Relaxed structures: ErCuAl

Films of ErCuAl with (10-10) faces were cut to different thicknesses. Each has the bulk's composition, and bare surfaces. The in-plane lattice was held at the bulk's, and all atoms relaxed.

ErCuAl (P-62m), spin-polarized, relaxed in PBEsol (our DFT code):
{"group": "P-62m", "cell": {"a": 6.937, "c": 3.961}, "sites": [["Al", "3g", 0, 0.2351, 0.5], ["Cu", "1a", 0, 0, 0], ["Cu", "2d", "1/3", "2/3", 0.5], ["Er", "3f", 0, 0.5796, 0]]}

ErCuAl (P-62m), spin-polarized, relaxed in r2SCAN (VASP):
{"group": "P-62m", "cell": {"a": 6.98, "c": 3.949}, "sites": [["Al", "3g", 0, 0.2348, 0.5], ["Cu", "1a", 0, 0, 0], ["Cu", "2d", "1/3", "2/3", 0.5], ["Er", "3f", 0, 0.581, 0]]}

The (10-10) surface of ErCuAl (P-62m), 6.0 Å film, spin-polarized, relaxed in PBEsol (our DFT code):
9
Lattice="6.937 0 0 0 3.9614 0 0 0 18.0515" pbc="T T F"
Er 2.048 0 6.593
Cu 6.855 1.981 7.161
Al 4.342 1.981 7.639
Cu 3.428 0 9.026
Er 6.373 0 9.026
Al 1.862 1.981 9.026
Al 4.342 1.981 10.412
Cu 6.855 1.981 10.891
Er 2.048 0 11.458
